Triclinic BaAg2SiS3Se from first principles

The starting structure is a calculated one from the Open Quantum Materials Database.

How was it computed?
r2SCAN: meta-GGA DFT (our DFT code), gave the structure
HSE06: hybrid DFT (VASP), at the r2SCAN geometry
PBEsol: plane-wave DFT (our DFT code), relaxed for itself

Computing times, on virtual CPUs of a shared AMD EPYC server
Method | k-points | One run
r2SCAN (our DFT code) | 5×5×6 | 3.1 min on 1 CPU
PBEsol (our DFT code) | 5×5×6 | 1.9 min on 1 CPU
revTPSS (VASP) | 5×5×6 | not given
TM (VASP) | 5×5×6 | not given
PBEsol0 (VASP) | 3×3×3 | not given
HSE06 (VASP) | 3×3×3 | not given
One run is the wall time to compute the 8-atom cell from scratch, at fixed geometry with those k-points, plus any analysis of its bands, orbitals and charges, which differs between methods.

The formation energy's elemental references include the S8 molecule.

Where are the atoms?
The crystal is triclinic (P1). Its primitive cell in extended XYZ format, in Å:
8
Lattice="-1.1059 6.1836 0.0188 6.3179 -0.0031 -0.0201 -2.4345 -3.1413 -4.9173" pbc="T T T"
Si -0.763 2.794 -2.536
S -0.229 -1.339 -2.546
S 1.355 2.569 -2.486
S -1.528 1.793 -4.26
Se 4.667 1.882 -0.653
Ag 5.172 6.151 -0.015
Ag 1.904 2.478 -0.031
Ba 2.921 -0.345 -2.431

What is known of its stability?
At 0 K, r2SCAN finds no imaginary vibration at the zone centre.

What does the calculation predict?
Property | Method and value
Band gap (eV) | r2SCAN gives 1.23, HSE06 gives 1.81, PBEsol gives 0.67
Formation energy (eV/atom) | r2SCAN gives −1.047, PBEsol gives −0.895
Volume per atom (Å³) | r2SCAN gives 24.01, PBEsol gives 22.95
Mean static permittivity | r2SCAN gives 11.8
Bulk modulus (GPa) | PBEsol gives 46
Harmonic-mean electron mass (m_e) | r2SCAN gives 0.267, PBEsol gives 0.241

In r2SCAN the gap is indirect; the valence edge is mainly S p and Ag d; the conduction edge is mainly Ag s and S s. The hybrid PBEsol0 in the program VASP disagrees on the band gap, giving 2.39 eV.